Crystal record: TbNiSn (Pnma)

The starting structure is Materials Project mp-22299.

VASP relaxed the atoms and the lattice in PBE, with PBE PAW potentials (Ni_pv, Sn_d, Tb_3), a 520 eV cutoff, Gaussian smearing of 0.1 eV and 4×6×4 k-points along the computed cell's own vectors. The spins are collinear and spin–orbit coupling is left out, so no moment has an orbital part. An atom's moment is the part within a sphere round it, so the atoms' moments needn't add up to the cell's.

Computing times, on virtual CPUs of a shared Intel Xeon server
Method | k-points | Work | Runs | Total CPU time
PBE (VASP) | 4×6×4 | 1 cell of 12 atoms, relaxed | 7 | 7.6 h
A total includes any relaxation, mostly from another method's geometry, and further runs for band edges, spin states, other properties or references, whose cells and meshes can differ.

The 4f electrons of Tb are frozen in the core, as in Tb³⁺, so no computed moment includes theirs. By Hund's rules the free ion has 9 μB, from spin and orbit together, and a crystal's field can lower that. The PBE formation energy is against the pure elements, each relaxed by the same method, and has no fitted corrections. In a test on known compounds, such values lay typically 0.05 eV per atom from measured enthalpies, and over 0.18 in one case of ten. It doesn't show whether the crystal is stable against other compounds.

The crystal is orthorhombic (Pnma). Its 12-atom cell in JSON:
{"lattice_angstrom": [[7.1822, 0.0, 0.0], [0.0, 4.4761, 0.0], [0.0, 0.0, 7.674]], "species": ["Ni", "Ni", "Ni", "Ni", "Sn", "Sn", "Sn", "Sn", "Tb", "Tb", "Tb", "Tb"], "fractional": [[0.7977, 0.75, 0.0867], [0.2023, 0.25, 0.9133], [0.2977, 0.75, 0.4133], [0.7023, 0.25, 0.5867], [0.6858, 0.75, 0.4139], [0.3142, 0.25, 0.5861], [0.1858, 0.75, 0.0861], [0.8142, 0.25, 0.9139], [0.015, 0.75, 0.6988], [0.985, 0.25, 0.3012], [0.515, 0.75, 0.8012], [0.485, 0.25, 0.1988]]}

Spin moments in μB, without the 4f electrons of Tb, in the same order of atoms:
PBE: 0.00 0.00 0.00 0.00 0.00 0.00 0.00 0.00 0.00 0.00 0.00 0.00

Property | Method and value
Net spin moment of the 12-atom cell, without the 4f electrons of Tb | PBE gives 0.00 μB
Formation energy | PBE gives −0.671 eV/atom
Volume | PBE gives 20.56 Å³ per atom

In PBE the state given has no atom with a moment of 0.1 μB or more, and no gap or one of under 0.1 eV. Its spins started with sizes of 1.5 μB on Ni. The crystal was first relaxed from a start with parallel spins, and two other patterns of signs were then tried at that geometry. Both ended with much the same moments as the first. An order that wasn't tried may lie lower. The relaxation kept the symmetry of the atoms and their starting spins. Any distortions of under 0.02 Å were then averaged out.

The measured lattice constant b is 4.459 Å (Heymann et al., 2014), while PBE gives 4.476 Å. The measured lattice constant a is 7.149 Å (Heymann et al., 2014), while PBE gives 7.182 Å. The measured lattice constant c is 7.664 Å (Heymann et al., 2014), while PBE gives 7.674 Å.